Relaxed structures: BaSnO2S

In BaSnO2S, every Ba atom was replaced by Ca, Sr or Pb. Each began in the structure of BaSnO2S, and the atoms and the lattice relaxed within its symmetry.

PbSnO2S (P4/mmm), unstable to distortion according to a learned potential, relaxed in PBEsol (Quantum ESPRESSO):
{"group": "P4/mmm", "cell": {"a": 4.089, "c": 5.057}, "sites": [["O", "2f", 0, 0.5, 0], ["Pb", "1d", 0.5, 0.5, 0.5], ["S", "1b", 0, 0, 0.5], ["Sn", "1a", 0, 0, 0]]}

PbSnO2S (P4/mmm), held on the lattice of BaSnO2S, relaxed in PBEsol (Quantum ESPRESSO):
{"group": "P4/mmm", "cell": {"a": 4.233, "c": 4.974}, "sites": [["O", "2f", 0, 0.5, 0], ["Pb", "1d", 0.5, 0.5, 0.5], ["S", "1b", 0, 0, 0.5], ["Sn", "1a", 0, 0, 0]]}
